Relaxed structures: TiSiO4

In TiSiO4, one Si atom in 6 was replaced by Al, Ag or In. All runs used one cell of 36 atoms, in which the atoms and the lattice relaxed.

Al substituting for Si in TiSiO4 (P-6m2), 1 in 6, spin-polarized, relaxed in LDA:
{"group": "P31m", "cell": {"a": 9.667, "c": 9.08}, "sites": [["Al", "1a", 0, 0, 0.8213], ["O", "1a", 0, 0, 0.01], ["O", "2b", "1/3", "2/3", 0.0005], ["O", "3c", 0, 0.66, 0.4963], ["O", "3c", 0, 0.8316, 0.7561], ["O", "3c", 0, 0.8426, 0.2459], ["O", "6d", 0.1745, 0.6621, 0.7643], ["O", "6d", 0.1757, 0.6668, 0.2352], ["Si", "1a", 0, 0, 0.1848], ["Si", "2b", "1/3", "2/3", 0.1768], ["Si", "2b", "1/3", "2/3", 0.8241], ["Ti", "3c", 0, 0.6609, 0.6956], ["Ti", "3c", 0, 0.6647, 0.3008]]}
